Relaxed structures: In5Ga2As7

One point defect at a time was put into In5Ga2As7: Ga vacancy (site 2 of 2); In-on-As antisite (site 4 of 7); Ga-on-In antisite (site 5 of 5). The perfect cell has 28 atoms. Its lattice was held, and the atoms relaxed.

In5Ga2As7 (P1), relaxed in r2SCAN (our DFT code):
28
Lattice="-7.0111 2.113 0.0048 0 8.452 0 1.2834 -4.226 -12.639" pbc="T T T"
As -5.599 -2.113 -12.609
As -5.599 2.113 -12.609
In 0.685 -2.113 -11.23
In 0.685 2.113 -11.23
As -1.951 -2.113 -10.973
As -1.951 2.113 -10.973
In -2.571 0.001 -9.533
In -2.571 4.227 -9.533
As -5.134 -0.001 -8.862
As -5.134 4.225 -8.862
Ga -5.718 2.113 -7.643
Ga -5.718 6.339 -7.643
As -1.142 0.001 -7.309
As -1.142 4.227 -7.309
In -1.888 2.114 -5.937
In -1.888 6.34 -5.937
As -4.491 2.113 -5.507
As -4.491 6.339 -5.507
In -5.105 4.226 -4.054
In -5.105 8.452 -4.054
As -0.683 2.113 -3.605
As -0.683 6.339 -3.605
In -1.306 0 -2.188
In -1.306 4.226 -2.188
As -3.901 4.226 -1.687
As -3.901 8.452 -1.687
Ga -4.474 2.113 -0.458
Ga -4.474 6.339 -0.458

In5Ga2As7 (P1), relaxed in PBEsol (our DFT code):
28
Lattice="-6.9928 2.1068 0.0035 0 8.4272 0 1.2777 -4.2136 -12.6019" pbc="T T T"
As -5.588 -2.107 -12.574
As -5.588 2.106 -12.574
In 0.679 -2.107 -11.194
In 0.679 2.107 -11.194
As -1.947 -2.106 -10.941
As -1.947 2.107 -10.941
In -2.567 0.001 -9.505
In -2.567 4.214 -9.505
As -5.122 -0.001 -8.838
As -5.122 4.212 -8.838
Ga -5.704 2.106 -7.623
Ga -5.704 6.32 -7.623
As -1.142 0.001 -7.29
As -1.142 4.214 -7.29
In -1.886 2.108 -5.919
In -1.886 6.322 -5.919
As -4.48 2.106 -5.49
As -4.48 6.32 -5.49
In -5.09 4.214 -4.041
In -5.09 8.427 -4.041
As -0.679 2.106 -3.597
As -0.679 6.32 -3.597
In -1.304 0 -2.181
In -1.304 4.213 -2.181
As -3.89 4.214 -1.685
As -3.89 8.427 -1.685
Ga -4.462 2.107 -0.46
Ga -4.462 6.321 -0.46

In5Ga2As7 (P1), relaxed in LDA (CP2K):
28
Lattice="-6.9471 2.093 0.0034 0 8.3719 0 1.2693 -4.1859 -12.5194" pbc="T T T"
As -5.552 -2.094 -12.491
As -5.552 2.092 -12.491
In 0.674 -2.093 -11.121
In 0.674 2.093 -11.121
As -1.935 -2.093 -10.87
As -1.935 2.093 -10.87
In -2.551 0.001 -9.442
In -2.551 4.187 -9.442
As -5.089 -0.001 -8.781
As -5.089 4.185 -8.781
Ga -5.667 2.093 -7.573
Ga -5.667 6.279 -7.573
As -1.135 0.001 -7.242
As -1.135 4.187 -7.242
In -1.874 2.094 -5.88
In -1.874 6.28 -5.88
As -4.451 2.092 -5.454
As -4.451 6.278 -5.454
In -5.056 4.186 -4.014
In -5.056 8.372 -4.014
As -0.674 2.092 -3.573
As -0.674 6.278 -3.573
In -1.295 0 -2.166
In -1.295 4.186 -2.166
As -3.864 4.186 -1.674
As -3.864 8.372 -1.674
Ga -4.433 2.094 -0.458
Ga -4.433 6.28 -0.458

A neutral Ga vacancy (site 2 of 2) in In5Ga2As7 (P1), 28-atom cell, relaxed in r2SCAN (our DFT code):
27
Lattice="-7.0111 2.113 0.0048 0 8.452 0 1.2834 -4.226 -12.639" pbc="T T T"
As -5.617 6.326 -12.564
In 0.69 -2.032 -11.288
As -2.045 2.049 -11.308
In 0.637 2.01 -11.276
As -1.946 -2.125 -10.943
In -2.562 0.072 -9.601
In -2.536 4.091 -9.649
As -5.128 0.012 -8.884
As -5.117 4.209 -8.904
Ga -5.706 6.327 -7.663
Ga -5.707 2.118 -7.642
As -1.15 4.205 -7.355
As -1.146 0.016 -7.331
In -1.902 6.333 -5.958
In -1.884 2.116 -5.915
As -4.5 2.135 -5.471
As -4.51 6.35 -5.485
In -5.082 4.249 -3.951
In -5.121 8.465 -3.982
As -0.692 2.14 -3.564
As -0.721 6.322 -3.588
In -1.34 0 -2.146
In -1.317 4.23 -2.048
As -3.927 8.503 -1.609
As -3.936 4.263 -1.525
Ga -4.49 2.127 -0.42
As -6.614 6.347 -0.022

A neutral Ga vacancy (site 2 of 2) in In5Ga2As7 (P1), 28-atom cell, relaxed in PBEsol (our DFT code):
27
Lattice="-6.9928 2.1068 0.0035 0 8.4272 0 1.2777 -4.2136 -12.6019" pbc="T T T"
As -5.59 -2.122 -12.538
As -2.094 2.012 -11.398
In 0.701 -2.016 -11.266
In 0.613 1.986 -11.28
As -1.93 -2.127 -10.934
In -2.547 4.056 -9.667
In -2.549 0.073 -9.593
As -5.107 0.017 -8.858
As -5.122 4.186 -8.907
Ga -5.694 6.303 -7.65
Ga -5.687 2.115 -7.6
As -1.162 4.181 -7.367
As -1.15 0.019 -7.314
In -1.882 2.115 -5.886
In -1.904 6.303 -5.949
As -4.505 6.336 -5.464
As -4.489 2.15 -5.414
In -5.064 4.268 -3.878
In -5.09 8.442 -3.935
As -0.713 6.304 -3.581
As -0.701 2.143 -3.528
In -1.366 -0.005 -2.129
In -1.317 4.233 -2.013
As -3.944 8.381 -1.535
As -3.932 4.362 -1.419
Ga -4.45 2.124 -0.469
As -6.505 6.326 -0.04

A neutral In-on-As antisite (site 4 of 7) in In5Ga2As7 (P1), 28-atom cell, spin-polarized, relaxed in r2SCAN (our DFT code):
28
Lattice="-7.0111 2.113 0.0048 0 8.452 0 1.2834 -4.226 -12.639" pbc="T T T"
As -5.612 -2.118 -12.609
As -5.581 2.12 -12.548
In 0.679 -2.119 -11.227
In 0.682 2.123 -11.209
As -1.961 -2.121 -11.064
As -1.959 2.125 -11.015
In -2.619 -0.021 -9.653
In -2.531 4.249 -9.578
As -5.151 0.028 -8.859
As -5.074 4.285 -8.881
Ga -5.542 2.18 -7.646
Ga -5.701 6.361 -7.642
In -1.1 -0.038 -7.388
As -1.133 4.219 -7.327
In -1.963 6.262 -5.873
In -1.836 2.159 -5.841
As -4.446 2.12 -5.479
As -4.55 6.292 -5.482
In -5.142 8.439 -4.091
In -5.139 4.197 -4.014
As -0.705 6.31 -3.574
As -0.693 2.132 -3.506
In -1.339 -0.021 -2.174
In -1.308 4.24 -2.093
As -3.912 4.229 -1.676
As -3.936 8.443 -1.741
Ga -4.501 2.089 -0.515
Ga -4.485 6.358 -0.486

A neutral In-on-As antisite (site 4 of 7) in In5Ga2As7 (P1), 28-atom cell, spin-polarized, relaxed in PBEsol (our DFT code):
28
Lattice="-6.9928 2.1068 0.0035 0 8.4272 0 1.2777 -4.2136 -12.6019" pbc="T T T"
As -5.604 -2.112 -12.572
As -5.568 2.115 -12.51
In 0.672 -2.112 -11.195
In 0.674 2.116 -11.173
As -1.959 -2.108 -11.027
As -1.956 2.114 -10.974
In -2.634 -0.021 -9.621
In -2.526 4.238 -9.553
As -5.062 4.279 -8.859
As -5.151 0.038 -8.83
Ga -5.524 2.186 -7.622
Ga -5.688 6.347 -7.625
In -1.095 -0.047 -7.371
As -1.132 4.205 -7.312
In -1.965 6.234 -5.859
In -1.825 2.151 -5.831
As -4.426 2.111 -5.461
As -4.54 6.27 -5.465
In -5.127 8.413 -4.08
In -5.121 4.179 -3.999
As -0.701 6.293 -3.57
As -0.687 2.123 -3.498
In -1.336 -0.023 -2.169
In -1.3 4.229 -2.088
As -3.895 4.216 -1.671
As -3.925 8.418 -1.736
Ga -4.492 2.083 -0.519
Ga -4.47 6.338 -0.487

A neutral Ga-on-In antisite (site 5 of 5) in In5Ga2As7 (P1), 28-atom cell, relaxed in r2SCAN (our DFT code):
28
Lattice="-7.0111 2.113 0.0048 0 8.452 0 1.2834 -4.226 -12.639" pbc="T T T"
As -5.564 2.125 -12.62
In 0.685 -2.135 -11.295
In 0.688 2.136 -11.268
As -1.962 -2.12 -10.986
As -1.943 2.12 -10.958
In -2.578 -0.006 -9.538
In -2.565 4.233 -9.501
As -5.155 -0.014 -8.898
As -5.147 4.24 -8.88
Ga -5.735 2.109 -7.671
Ga -5.731 6.344 -7.634
As -1.159 -0.008 -7.304
As -1.152 4.233 -7.248
In -1.888 2.092 -5.896
In -1.897 6.36 -5.87
As -4.504 2.113 -5.526
As -4.525 6.34 -5.479
In -5.139 4.204 -4.041
In -5.102 8.475 -4.028
As -0.721 2.014 -3.524
As -0.693 6.436 -3.515
Ga -1.295 -0.003 -2.198
In -1.292 4.227 -2.186
As -3.888 4.227 -1.692
As -3.756 8.452 -1.718
Ga -4.466 2.097 -0.496
Ga -4.429 6.357 -0.469
As -6.927 2.101 -0.114

A neutral Ga-on-In antisite (site 5 of 5) in In5Ga2As7 (P1), 28-atom cell, relaxed in PBEsol (our DFT code):
28
Lattice="-6.9928 2.1068 0.0035 0 8.4272 0 1.2777 -4.2136 -12.6019" pbc="T T T"
As -5.555 2.119 -12.585
In 0.68 -2.129 -11.26
In 0.682 2.13 -11.232
As -1.956 -2.114 -10.955
As -1.939 2.114 -10.927
In -2.575 -0.006 -9.51
In -2.56 4.221 -9.471
As -5.143 -0.014 -8.875
As -5.134 4.227 -8.856
Ga -5.721 2.103 -7.652
Ga -5.716 6.325 -7.614
As -1.159 -0.009 -7.285
As -1.152 4.222 -7.228
In -1.885 2.086 -5.878
In -1.895 6.341 -5.851
As -4.492 2.106 -5.51
As -4.512 6.321 -5.462
In -5.124 4.192 -4.028
In -5.088 8.45 -4.016
As -0.718 2.009 -3.516
As -0.689 6.416 -3.506
Ga -1.295 -0.003 -2.189
In -1.29 4.214 -2.181
As -3.877 4.214 -1.689
As -3.748 8.427 -1.716
Ga -4.456 2.09 -0.496
Ga -4.418 6.339 -0.472
As -6.909 2.094 -0.114

A neutral Ga-on-In antisite (site 5 of 5) in In5Ga2As7 (P1), 28-atom cell, relaxed in LDA (CP2K):
28
Lattice="-6.9471 2.093 0.0034 0 8.3719 0 1.2693 -4.1859 -12.5194" pbc="T T T"
As -5.519 2.105 -12.502
In 0.675 -2.115 -11.185
In 0.677 2.116 -11.158
As -1.944 -2.101 -10.883
As -1.927 2.1 -10.855
In -2.558 -0.006 -9.447
In -2.543 4.193 -9.409
As -5.109 -0.014 -8.817
As -5.1 4.2 -8.799
Ga -5.683 2.089 -7.603
Ga -5.679 6.284 -7.564
As -1.152 -0.009 -7.237
As -1.145 4.194 -7.18
In -1.873 2.072 -5.839
In -1.883 6.3 -5.812
As -4.463 2.093 -5.474
As -4.483 6.279 -5.427
In -5.09 4.164 -4.001
In -5.055 8.395 -3.99
As -0.712 1.995 -3.493
As -0.685 6.375 -3.483
Ga -1.287 -0.002 -2.174
In -1.28 4.187 -2.168
As -3.851 4.186 -1.678
As -3.724 8.372 -1.705
Ga -4.427 2.076 -0.494
Ga -4.389 6.298 -0.47
As -6.865 2.081 -0.112
